Relaxed structures: Al8Pb

In Al8Pb, every Al atom was replaced by Zn, Ga, Cd or Sn. Each began in the structure of Al8Pb, and the atoms and the lattice relaxed within its symmetry.

Al8Pb (I4/mmm), relaxed in SOGGA (VASP) (doubtful: the k-mesh, or the interpolation on it, may be too coarse):
{"group": "I4/mmm", "cell": {"a": 8.946, "c": 4.017}, "sites": [["Al", "8h", 0.1776, 0.1776, 0.5], ["Al", "8i", 0, 0.342, 0], ["Pb", "2a", 0, 0, 0]]}

Zn8Pb (I4/mmm), unstable to distortion according to a learned potential, relaxed in PBEsol (our DFT code):
{"group": "I4/mmm", "cell": {"a": 8.535, "c": 4.011}, "sites": [["Pb", "2a", 0, 0, 0], ["Zn", "8h", 0.1839, 0.1839, 0.5], ["Zn", "8i", 0, 0.3472, 0]]}

Zn8Pb (I4/mmm), unstable to distortion according to a learned potential, relaxed in SOGGA (VASP):
{"group": "I4/mmm", "cell": {"a": 8.489, "c": 3.984}, "sites": [["Pb", "2a", 0, 0, 0], ["Zn", "8h", 0.1828, 0.1828, 0.5], ["Zn", "8i", 0, 0.3465, 0]]}

Zn8Pb (I4/mmm), unstable to distortion according to a learned potential, relaxed in HSE06 (our DFT code):
{"group": "I4/mmm", "cell": {"a": 8.715, "c": 4.098}, "sites": [["Pb", "2a", 0, 0, 0], ["Zn", "8h", 0.1827, 0.1827, 0.5], ["Zn", "8i", 0, 0.3462, 0]]}

Ga8Pb (I4/mmm), unstable to distortion according to a learned potential, relaxed in PBEsol (our DFT code) (doubtful: the k-mesh, or the interpolation on it, may be too coarse):
{"group": "I4/mmm", "cell": {"a": 8.895, "c": 4.424}, "sites": [["Ga", "8h", 0.1778, 0.1778, 0.5], ["Ga", "8i", 0, 0.3442, 0], ["Pb", "2a", 0, 0, 0]]}

Ga8Pb (I4/mmm), unstable to distortion according to a learned potential, relaxed in SOGGA (VASP) (doubtful: the k-mesh, or the interpolation on it, may be too coarse):
{"group": "I4/mmm", "cell": {"a": 8.819, "c": 4.392}, "sites": [["Ga", "8h", 0.1774, 0.1774, 0.5], ["Ga", "8i", 0, 0.3439, 0], ["Pb", "2a", 0, 0, 0]]}

Ga8Pb (I4/mmm), unstable to distortion according to a learned potential, relaxed in HSE06 (our DFT code) (doubtful: the k-mesh, or the interpolation on it, may be too coarse):
{"group": "I4/mmm", "cell": {"a": 9.01, "c": 4.487}, "sites": [["Ga", "8h", 0.1774, 0.1774, 0.5], ["Ga", "8i", 0, 0.3441, 0], ["Pb", "2a", 0, 0, 0]]}

Cd8Pb (I4/mmm), relaxed in PBEsol (our DFT code) (doubtful: the k-mesh, or the interpolation on it, may be too coarse):
{"group": "I4/mmm", "cell": {"a": 9.432, "c": 4.485}, "sites": [["Cd", "8h", 0.1739, 0.1739, 0.5], ["Cd", "8i", 0, 0.3399, 0], ["Pb", "2a", 0, 0, 0]]}

Cd8Pb (I4/mmm), relaxed in SOGGA (VASP) (doubtful: the k-mesh, or the interpolation on it, may be too coarse):
{"group": "I4/mmm", "cell": {"a": 9.38, "c": 4.456}, "sites": [["Cd", "8h", 0.1736, 0.1736, 0.5], ["Cd", "8i", 0, 0.3395, 0], ["Pb", "2a", 0, 0, 0]]}

Cd8Pb (I4/mmm), relaxed in HSE06 (our DFT code) (doubtful: the k-mesh, or the interpolation on it, may be too coarse):
{"group": "I4/mmm", "cell": {"a": 9.609, "c": 4.582}, "sites": [["Cd", "8h", 0.1731, 0.1731, 0.5], ["Cd", "8i", 0, 0.3394, 0], ["Pb", "2a", 0, 0, 0]]}

Sn8Pb (I4/mmm), relaxed in PBEsol (our DFT code) (doubtful: the k-mesh, or the interpolation on it, may be too coarse):
{"group": "I4/mmm", "cell": {"a": 10.124, "c": 4.729}, "sites": [["Pb", "2a", 0, 0, 0], ["Sn", "8h", 0.1695, 0.1695, 0.5], ["Sn", "8i", 0, 0.3359, 0]]}

Sn8Pb (I4/mmm), relaxed in SOGGA (VASP) (doubtful: the k-mesh, or the interpolation on it, may be too coarse):
{"group": "I4/mmm", "cell": {"a": 10.065, "c": 4.691}, "sites": [["Pb", "2a", 0, 0, 0], ["Sn", "8h", 0.1694, 0.1694, 0.5], ["Sn", "8i", 0, 0.3358, 0]]}

Sn8Pb (I4/mmm), relaxed in HSE06 (our DFT code) (doubtful: the k-mesh, or the interpolation on it, may be too coarse):
{"group": "I4/mmm", "cell": {"a": 10.233, "c": 4.756}, "sites": [["Pb", "2a", 0, 0, 0], ["Sn", "8h", 0.1699, 0.1699, 0.5], ["Sn", "8i", 0, 0.336, 0]]}

Ga8Pb (I4/mmm), held on the lattice of Al8Pb, relaxed in r2SCAN (our DFT code):
{"group": "I4/mmm", "cell": {"a": 8.948, "c": 4.016}, "sites": [["Ga", "8h", 0.1799, 0.1799, 0.5], ["Ga", "8i", 0, 0.3433, 0], ["Pb", "2a", 0, 0, 0]]}

Ga8Pb (I4/mmm), held on the lattice of Al8Pb, relaxed in PBEsol (our DFT code):
{"group": "I4/mmm", "cell": {"a": 8.991, "c": 4.029}, "sites": [["Ga", "8h", 0.1787, 0.1787, 0.5], ["Ga", "8i", 0, 0.3421, 0], ["Pb", "2a", 0, 0, 0]]}

Ga8Pb (I4/mmm), held on the lattice of Al8Pb, relaxed in SOGGA (VASP):
{"group": "I4/mmm", "cell": {"a": 8.949, "c": 4.015}, "sites": [["Ga", "8h", 0.1784, 0.1784, 0.5], ["Ga", "8i", 0, 0.3421, 0], ["Pb", "2a", 0, 0, 0]]}

Ga8Pb (I4/mmm), held on the lattice of Al8Pb, relaxed in HSE06 (our DFT code):
{"group": "I4/mmm", "cell": {"a": 9.022, "c": 4.042}, "sites": [["Ga", "8h", 0.1784, 0.1784, 0.5], ["Ga", "8i", 0, 0.3421, 0], ["Pb", "2a", 0, 0, 0]]}
